Relaxed structures: BaCuSF

Films of BaCuSF with (100) faces were cut to different thicknesses. Each has the bulk's composition, and bare surfaces. The in-plane lattice was held at the bulk's, and all atoms relaxed.

BaCuSF (P4/nmm), relaxed in HSE06:
{"group": "P4/nmm", "origin": 2, "cell": {"a": 4.117, "c": 9.061}, "sites": [["Ba", "2c", 0.25, 0.25, 0.6781], ["Cu", "2a", 0.25, 0.75, 0], ["F", "2b", 0.25, 0.75, 0.5], ["S", "2c", 0.25, 0.25, 0.1458]]}

BaCuSF (P4/nmm), relaxed in r2SCAN:
{"group": "P4/nmm", "origin": 2, "cell": {"a": 4.092, "c": 9.07}, "sites": [["Ba", "2c", 0.25, 0.25, 0.6791], ["Cu", "2a", 0.25, 0.75, 0], ["F", "2b", 0.25, 0.75, 0.5], ["S", "2c", 0.25, 0.25, 0.1433]]}

The (100) surface of BaCuSF (P4/nmm), 4.0 Å film, relaxed in HSE06:
8
Lattice="4.1168 0 0 0 9.062 0 0 0 15.018" pbc="T T F"
S 2.058 8.033 6.238
F 0 4.097 6.477
Cu 0 9.014 6.663
Ba 2.058 2.811 7.167
Ba 0 6.251 7.851
Cu 2.058 0.048 8.355
F 2.058 4.965 8.541
S 0 1.029 8.78

The (100) surface of BaCuSF (P4/nmm), 4.0 Å film, relaxed in PBEsol:
8
Lattice="4.0352 0 0 0 8.961 0 0 0 15.018" pbc="T T F"
S 2.018 7.894 6.247
F 0 4.129 6.451
Cu 0 8.871 6.752
Ba 2.018 2.792 7.063
Ba 0 6.169 7.955
Cu 2.018 0.09 8.266
F 2.018 4.832 8.567
S 0 1.067 8.77

The (100) surface of BaCuSF (P4/nmm), 4.0 Å film, relaxed in r2SCAN:
8
Lattice="4.0922 0 0 0 9.0702 0 0 0 15.018" pbc="T T F"
S 2.046 7.99 6.254
F 0 4.177 6.458
Cu 0 8.968 6.749
Ba 2.046 2.832 7.044
Ba 0 6.238 7.974
Cu 2.046 0.102 8.269
F 2.046 4.893 8.56
S 0 1.08 8.764

The (100) surface of BaCuSF (P4/nmm), 8.1 Å film, relaxed in HSE06:
16
Lattice="4.1168 0 0 0 9.062 0 0 0 19.0539" pbc="T T F"
F 0 4.047 6.198
S 2.058 8.259 6.462
Ba 2.058 2.63 6.55
Cu 0 8.991 7.065
Ba 0 5.96 8.179
F 2.058 4.433 8.395
S 0 1.64 8.723
Cu 2.058 8.995 8.693
S 2.058 7.422 10.331
Cu 0 0.067 10.361
F 0 4.629 10.659
Ba 2.058 3.102 10.875
Cu 2.058 0.071 11.989
Ba 0 6.432 12.504
S 0 0.803 12.592
F 2.058 5.015 12.856

The (100) surface of BaCuSF (P4/nmm), 8.1 Å film, relaxed in PBEsol:
16
Lattice="4.0352 0 0 0 8.961 0 0 0 19.0539" pbc="T T F"
F 0 4.024 6.222
S 2.018 8.175 6.529
Ba 2.018 2.585 6.568
Cu 0 8.908 7.202
Ba 0 5.895 8.189
F 2.018 4.348 8.417
Cu 2.018 8.908 8.743
S 0 1.657 8.751
Cu 0 0.053 10.311
S 2.018 7.304 10.303
F 0 4.613 10.637
Ba 2.018 3.066 10.865
Cu 2.018 0.053 11.852
S 0 0.786 12.525
Ba 0 6.376 12.486
F 2.018 4.937 12.832

The (100) surface of BaCuSF (P4/nmm), 8.1 Å film, relaxed in r2SCAN:
16
Lattice="4.0922 0 0 0 9.0702 0 0 0 19.0539" pbc="T T F"
F 0 4.071 6.194
Ba 2.046 2.621 6.53
S 2.046 8.285 6.51
Cu 0 9.014 7.194
Ba 0 5.948 8.175
F 2.046 4.407 8.4
S 0 1.689 8.725
Cu 2.046 8.945 8.737
Cu 0 0.125 10.317
S 2.046 7.381 10.329
F 0 4.663 10.654
Ba 2.046 3.122 10.879
Cu 2.046 0.056 11.86
S 0 0.785 12.544
Ba 0 6.449 12.524
F 2.046 4.999 12.86

The (100) surface of BaCuSF (P4/nmm), 12.1 Å film, relaxed in HSE06:
24
Lattice="4.1168 0 0 0 9.062 0 0 0 23.0899" pbc="T T F"
F 0 3.911 6.081
Ba 2.058 2.505 6.449
S 2.058 8.081 6.444
Cu 0 8.877 7.011
Ba 0 5.882 8.077
F 2.058 4.388 8.208
S 0 1.489 8.629
Cu 2.058 8.812 8.65
F 0 4.598 10.38
Cu 0 9.004 10.48
Ba 2.058 2.948 10.578
S 2.058 7.669 10.583
S 0 1.393 12.507
Ba 0 6.114 12.512
Cu 2.058 0.058 12.61
F 2.058 4.464 12.71
Cu 0 0.25 14.44
S 2.058 7.573 14.461
F 0 4.674 14.882
Ba 2.058 3.18 15.013
Cu 2.058 0.185 16.079
S 0 0.981 16.646
Ba 0 6.557 16.64
F 2.058 5.151 17.009

The (100) surface of BaCuSF (P4/nmm), 12.1 Å film, relaxed in PBEsol:
24
Lattice="4.0352 0 0 0 8.961 0 0 0 23.0899" pbc="T T F"
F 0 3.903 6.152
Ba 2.018 2.468 6.503
S 2.018 7.999 6.527
Cu 0 8.789 7.145
Ba 0 5.827 8.127
F 2.018 4.312 8.263
S 0 1.494 8.68
Cu 2.018 8.731 8.709
F 0 4.557 10.394
Cu 0 8.902 10.446
Ba 2.018 2.902 10.597
S 2.018 7.611 10.618
S 0 1.35 12.472
Ba 0 6.059 12.493
Cu 2.018 0.059 12.644
F 2.018 4.404 12.695
Cu 0 0.23 14.381
S 2.018 7.467 14.41
F 0 4.649 14.827
Ba 2.018 3.134 14.963
Cu 2.018 0.172 15.945
S 0 0.962 16.563
Ba 0 6.493 16.587
F 2.018 5.057 16.938

The (100) surface of BaCuSF (P4/nmm), 12.1 Å film, relaxed in r2SCAN:
24
Lattice="4.0922 0 0 0 9.0702 0 0 0 23.0899" pbc="T T F"
F 0 3.929 6.085
Ba 2.046 2.476 6.434
S 2.046 8.097 6.456
Cu 0 8.881 7.125
Ba 0 5.846 8.054
F 2.046 4.347 8.213
S 0 1.522 8.628
Cu 2.046 8.683 8.648
Cu 0 8.978 10.334
F 0 4.609 10.376
Ba 2.046 2.944 10.583
S 2.046 7.718 10.624
S 0 1.352 12.466
Ba 0 6.127 12.507
F 2.046 4.461 12.714
Cu 2.046 0.092 12.756
Cu 0 0.387 14.442
S 2.046 7.548 14.462
F 0 4.723 14.877
Ba 2.046 3.224 15.036
Cu 2.046 0.189 15.965
S 0 0.973 16.634
Ba 0 6.595 16.656
F 2.046 5.141 17.005

The (100) surface of BaCuSF (P4/nmm), 16.1 Å film, relaxed in HSE06:
32
Lattice="4.1168 0 0 0 9.062 0 0 0 27.1258" pbc="T T F"
F 0 3.893 6.03
Ba 2.058 2.493 6.398
S 2.058 8.07 6.409
Cu 0 8.866 6.972
Ba 0 5.875 8.043
F 2.058 4.377 8.154
S 0 1.479 8.588
Cu 2.058 8.812 8.613
F 0 4.6 10.328
Ba 2.058 2.946 10.51
S 2.058 7.668 10.546
Cu 0 9.012 10.457
S 0 1.326 12.533
F 2.058 4.534 12.535
Ba 0 6.146 12.493
Cu 2.058 0.008 12.55
Ba 2.058 2.916 14.633
F 0 4.528 14.591
S 2.058 7.736 14.593
Cu 0 9.054 14.575
S 0 1.394 16.58
Ba 0 6.116 16.616
Cu 2.058 0.05 16.669
F 2.058 4.462 16.797
Cu 0 0.25 18.513
S 2.058 7.583 18.538
F 0 4.685 18.972
Ba 2.058 3.187 19.083
Cu 2.058 0.196 20.154
S 0 0.991 20.717
Ba 0 6.569 20.728
F 2.058 5.169 21.096

The (100) surface of BaCuSF (P4/nmm), 16.1 Å film, relaxed in PBEsol:
32
Lattice="4.0352 0 0 0 8.961 0 0 0 27.1258" pbc="T T F"
F 0 3.905 6.153
Ba 2.018 2.476 6.499
S 2.018 8.007 6.527
Cu 0 8.795 7.138
Ba 0 5.842 8.147
F 2.018 4.319 8.259
S 0 1.492 8.687
Cu 2.018 8.755 8.71
F 0 4.574 10.397
Cu 0 8.917 10.469
Ba 2.018 2.915 10.575
S 2.018 7.599 10.601
S 0 1.285 12.539
Ba 0 6.109 12.522
Cu 2.018 0.01 12.573
F 2.018 4.497 12.565
Ba 2.018 2.852 14.603
F 0 4.464 14.561
S 2.018 7.676 14.586
Cu 0 8.951 14.553
S 0 1.361 16.525
Ba 0 6.046 16.551
Cu 2.018 0.044 16.657
F 2.018 4.387 16.729
Cu 0 0.206 18.415
S 2.018 7.469 18.439
F 0 4.642 18.867
Ba 2.018 3.119 18.979
Cu 2.018 0.166 19.988
S 0 0.954 20.599
Ba 0 6.485 20.627
F 2.018 5.056 20.972

The (100) surface of BaCuSF (P4/nmm), 16.1 Å film, relaxed in r2SCAN:
32
Lattice="4.0922 0 0 0 9.0702 0 0 0 27.1258" pbc="T T F"
F 0 3.934 6.061
Ba 2.046 2.487 6.403
S 2.046 8.103 6.438
Cu 0 8.886 7.088
Ba 0 5.864 8.045
F 2.046 4.357 8.179
S 0 1.518 8.605
Cu 2.046 8.732 8.63
F 0 4.625 10.345
Cu 0 9.015 10.357
Ba 2.046 2.952 10.53
S 2.046 7.712 10.586
S 0 1.301 12.52
F 2.046 4.547 12.548
Ba 0 6.167 12.505
Cu 2.046 0.023 12.59
Cu 0 9.048 14.535
Ba 2.046 2.904 14.621
F 0 4.523 14.578
S 2.046 7.769 14.606
S 0 1.358 16.54
Ba 0 6.118 16.596
Cu 2.046 0.055 16.768
F 2.046 4.445 16.781
Cu 0 0.338 18.496
S 2.046 7.553 18.521
F 0 4.714 18.947
Ba 2.046 3.206 19.081
Cu 2.046 0.184 20.037
S 0 0.967 20.688
Ba 0 6.583 20.722
F 2.046 5.136 21.064
